Ca3CoIrO6 (C2/c)

The starting structure is that of Sr3MgIrO6 (R-3c), with Mg replaced by Co, and Sr replaced by Ca.

Method
VASP relaxed the atoms and the lattice in PBE+U, with PBE PAW potentials (O, Ca_pv, Co, Ir), a 520 eV cutoff, Gaussian smearing of 0.05 eV, U = 3.32 eV on Co d and 4×4×4 k-points along the computed cell's own vectors. r2SCAN was run once at that geometry, with no U, from the same starting spins. The spins are collinear and spin–orbit coupling is left out, so no moment has an orbital part. An atom's moment is the part within a sphere round it, so the atoms' moments needn't add up to the cell's. In a test, such moments on V to Ni lay typically 0.2 to 0.4 μB from measured ordered moments.

Computing times, on virtual CPUs of a shared Intel Xeon server
Method | k-points | Work | Runs | Total CPU time
PBE+U (VASP) | 4×4×4 | 1 cell of 22 atoms, relaxed | 14 | 26 h
r2SCAN (VASP) | 4×4×4 | 1 cell of 22 atoms, fixed geometry | 1 | 1.9 h
A total includes any relaxation, mostly from another method's geometry, and further runs for band edges, spin states, other properties or references, whose cells and meshes can differ.

In a metal, r2SCAN tends to overstate moments. The PBE+U formation energy is against the pure elements, each relaxed by the same method but with no U on Co. It includes the fitted corrections of Wang et al. (2021) that the Materials Project uses: −0.687 eV for each O and −1.638 eV for each Co. In a test on known compounds, such values lay typically 0.05 eV per atom from measured enthalpies, and over 0.18 in one case of ten. It doesn't show whether the crystal is stable against other compounds.

Structure
The crystal is monoclinic, C2/c (No. 15), with a = 9.124 Å, b = 9.184 Å, c = 6.507 Å, β = 90.9°. These and the sites are of the conventional cell, and the computed one has 22 atoms.

Element | Site | Position | Spin moment in PBE+U (μB) | Spin moment in r2SCAN (μB)
O | 8f | 0.2788, 0.1831, 0.2948 | −0.01 | 0.10
O | 8f | 0.3768, 0.4200, 0.0917 | 0.00 | 0.11
O | 8f | 0.0582, 0.3522, 0.0490 | −0.04 | 0.10
Ca | 4e | 0, 0.1129, 1/4 | 0.01 | 0.00
Ca | 8f | 0.1783, 0.4316, 0.3899 | 0.01 | 0.00
Co | 4e | 0, 0.2425, 3/4 | 2.64 | 2.71
Ir | 4c | 1/4, 1/4, 0 | −0.54 | 0.59

Results
Property | Method and value
Net spin moment of the 22-atom cell | PBE+U gives 4.01 μB, r2SCAN gives 8.00 μB
Formation energy | PBE+U gives −2.379 eV/atom
Volume | PBE+U gives 12.39 Å³ per atom

In PBE+U the state given has antiparallel spins that don't cancel, and no gap or one of under 0.1 eV. Its spins started with sizes of 4 μB on Co and 1 μB on Ir. The crystal was first relaxed from a start with parallel spins, and two other patterns of signs were then tried at that geometry. Both ended with much the same moments as the first. An order that wasn't tried may lie lower. While the symmetry was kept, the lowest of these states had partly filled d levels and no gap. So it was relaxed again with no symmetry, which lets the d orbitals fill otherwise. That lowered it by 23 meV per atom, and gave the structure and values here. The orders weren't compared again. Any distortions of under 0.02 Å were then averaged out. The crystal started in the space group R-3c and ended in C2/c. That change may belong to this one state at 0 K, and need not be seen in a sample. r2SCAN reached another spin state than PBE+U did.